Relaxed structures: In3Ga2PAs4

In In3Ga2PAs4, every P atom was replaced by N or Sb. Each began in the structure of In3Ga2PAs4, and the atoms and the lattice relaxed within its symmetry.

In3Ga2PAs4 (Cm), relaxed in PBEsol (Quantum ESPRESSO):
{"group": "Cm", "cell": {"a": 13.762, "b": 4.149, "c": 10.173, "beta": 119.37}, "sites": [["As", "2a", 0.0864, 0.5, 0.3771], ["As", "2a", 0.2102, 0, 0.8041], ["As", "2a", 0.4012, 0, 0.6147], ["As", "2a", 0.4949, 0.5, 0.9998], ["Ga", "2a", 0.4036, 0, 0.8572], ["Ga", "2a", 0.4912, 0.5, 0.2401], ["In", "2a", 0.1015, 0.5, 0.6448], ["In", "2a", 0.2045, 0, 0.0582], ["In", "2a", 0.2982, 0.5, 0.4487], ["P", "2a", 0.3082, 0.5, 0.2053]]}

In3Ga2PAs4 (Cm), relaxed in SCAN+rVV10 (VASP):
{"group": "Cm", "cell": {"a": 13.759, "b": 4.143, "c": 10.156, "beta": 119.42}, "sites": [["As", "2a", 0.0861, 0.5, 0.3775], ["As", "2a", 0.2107, 0, 0.8026], ["As", "2a", 0.4008, 0, 0.6149], ["As", "2a", 0.4959, 0.5, 0.0005], ["Ga", "2a", 0.4043, 0, 0.8585], ["Ga", "2a", 0.491, 0.5, 0.2401], ["In", "2a", 0.1007, 0.5, 0.6454], ["In", "2a", 0.205, 0, 0.0559], ["In", "2a", 0.2973, 0.5, 0.4491], ["P", "2a", 0.3081, 0.5, 0.2053]]}

In3Ga2PAs4 (Cm), relaxed in PBEsol+D3 (SIESTA):
{"group": "Cm", "cell": {"a": 13.774, "b": 4.155, "c": 10.184, "beta": 119.37}, "sites": [["As", "2a", 0.0048, 0, 0.0002], ["As", "2a", 0.0988, 0.5, 0.3855], ["As", "2a", 0.29, 0.5, 0.196], ["As", "2a", 0.4135, 0, 0.6229], ["Ga", "2a", 0.0088, 0, 0.76], ["Ga", "2a", 0.0962, 0.5, 0.1425], ["In", "2a", 0.2019, 0, 0.5511], ["In", "2a", 0.2954, 0.5, 0.9418], ["In", "2a", 0.3985, 0, 0.3554], ["P", "2a", 0.192, 0, 0.7946]]}

In3Ga2NAs4 (Cm), relaxed in PBEsol (Quantum ESPRESSO):
{"group": "Cm", "cell": {"a": 13.255, "b": 4.034, "c": 9.87, "beta": 119.61}, "sites": [["As", "2a", 0.105, 0.5, 0.4029], ["As", "2a", 0.2813, 0.5, 0.1776], ["As", "2a", 0.4228, 0, 0.6315], ["As", "2a", 0.4978, 0.5, 0.989], ["Ga", "2a", 0.0358, 0, 0.7636], ["Ga", "2a", 0.0882, 0.5, 0.1447], ["In", "2a", 0.2076, 0, 0.5855], ["In", "2a", 0.2747, 0.5, 0.9082], ["In", "2a", 0.393, 0, 0.3499], ["N", "2a", 0.1938, 0, 0.7971]]}

In3Ga2NAs4 (Cm), relaxed in SCAN+rVV10 (VASP):
{"group": "Cm", "cell": {"a": 13.23, "b": 4.031, "c": 9.846, "beta": 119.54}, "sites": [["As", "2a", 0.1053, 0.5, 0.4035], ["As", "2a", 0.2813, 0.5, 0.1776], ["As", "2a", 0.4234, 0, 0.631], ["As", "2a", 0.4978, 0.5, 0.9906], ["Ga", "2a", 0.0349, 0, 0.7647], ["Ga", "2a", 0.0886, 0.5, 0.1457], ["In", "2a", 0.2088, 0, 0.5846], ["In", "2a", 0.2741, 0.5, 0.9075], ["In", "2a", 0.3931, 0, 0.3486], ["N", "2a", 0.1928, 0, 0.7962]]}

In3Ga2NAs4 (Cm), relaxed in PBEsol+D3 (SIESTA):
{"group": "Cm", "cell": {"a": 13.255, "b": 4.044, "c": 9.882, "beta": 119.54}, "sites": [["As", "2a", 0.1053, 0.5, 0.4034], ["As", "2a", 0.2817, 0.5, 0.1773], ["As", "2a", 0.4226, 0, 0.631], ["As", "2a", 0.4975, 0.5, 0.9891], ["Ga", "2a", 0.0354, 0, 0.7637], ["Ga", "2a", 0.0881, 0.5, 0.1448], ["In", "2a", 0.2077, 0, 0.5853], ["In", "2a", 0.2749, 0.5, 0.9081], ["In", "2a", 0.3927, 0, 0.3494], ["N", "2a", 0.1942, 0, 0.798]]}

In3Ga2SbAs4 (Cm), relaxed in PBEsol (Quantum ESPRESSO):
{"group": "Cm", "cell": {"a": 14.099, "b": 4.238, "c": 10.391, "beta": 119.61}, "sites": [["As", "2a", 0.0094, 0, 0.0049], ["As", "2a", 0.0947, 0.5, 0.3735], ["As", "2a", 0.2943, 0.5, 0.2085], ["As", "2a", 0.4081, 0, 0.618], ["Ga", "2a", 0.0999, 0.5, 0.1402], ["Ga", "2a", 0.4929, 0.5, 0.7571], ["In", "2a", 0.1982, 0, 0.5293], ["In", "2a", 0.31, 0.5, 0.9668], ["In", "2a", 0.4019, 0, 0.3594], ["Sb", "2a", 0.1905, 0, 0.7923]]}

In3Ga2SbAs4 (Cm), relaxed in SCAN+rVV10 (VASP):
{"group": "Cm", "cell": {"a": 14.079, "b": 4.231, "c": 10.363, "beta": 119.62}, "sites": [["As", "2a", 0.0094, 0, 0.0054], ["As", "2a", 0.0945, 0.5, 0.3736], ["As", "2a", 0.2942, 0.5, 0.2079], ["As", "2a", 0.4084, 0, 0.6188], ["Ga", "2a", 0.1002, 0.5, 0.1404], ["Ga", "2a", 0.4933, 0.5, 0.7582], ["In", "2a", 0.1987, 0, 0.5289], ["In", "2a", 0.3097, 0.5, 0.9653], ["In", "2a", 0.4013, 0, 0.3597], ["Sb", "2a", 0.1904, 0, 0.7918]]}

In3Ga2SbAs4 (Cm), relaxed in PBEsol+D3 (SIESTA):
{"group": "Cm", "cell": {"a": 14.115, "b": 4.242, "c": 10.4, "beta": 119.64}, "sites": [["As", "2a", 0.0093, 0, 0.0047], ["As", "2a", 0.0944, 0.5, 0.3732], ["As", "2a", 0.2946, 0.5, 0.2091], ["As", "2a", 0.4078, 0, 0.6182], ["Ga", "2a", 0.0998, 0.5, 0.1395], ["Ga", "2a", 0.4932, 0.5, 0.7569], ["In", "2a", 0.1979, 0, 0.5289], ["In", "2a", 0.31, 0.5, 0.9671], ["In", "2a", 0.4021, 0, 0.3602], ["Sb", "2a", 0.1909, 0, 0.7922]]}
